Relaxed structures: HfZrSi2O8

One point defect at a time was put into HfZrSi2O8: Si vacancy (site 2 of 2); Zr-on-Si antisite (site 2 of 2); H interstitial. The perfect cell has 36 atoms. Its lattice was held, and the atoms relaxed.

A neutral Zr-on-Si antisite (site 2 of 2) in HfZrSi2O8 (I-4m2), 36-atom cell, relaxed in PBE (VASP):
{"group": "I-4m2", "cell": {"a": 6.649, "c": 18.053}, "sites": [["Hf", "2c", 0, 0.5, 0.25], ["Hf", "4f", 0, 0.5, 0.5784], ["O", "8i", 0, 0.1852, 0.2268], ["O", "8i", 0, 0.1853, 0.8935], ["O", "8i", 0, 0.1873, 0.556], ["O", "8i", 0, 0.3007, 0.6756], ["O", "8i", 0, 0.3156, 0.0238], ["O", "8i", 0, 0.3172, 0.3563], ["Si", "2b", 0, 0, 0.5], ["Si", "4e", 0, 0, 0.1667], ["Si", "4f", 0, 0.5, 0.0839], ["Zr", "2a", 0, 0, 0], ["Zr", "2d", 0, 0.5, 0.75], ["Zr", "4e", 0, 0, 0.3404]]}
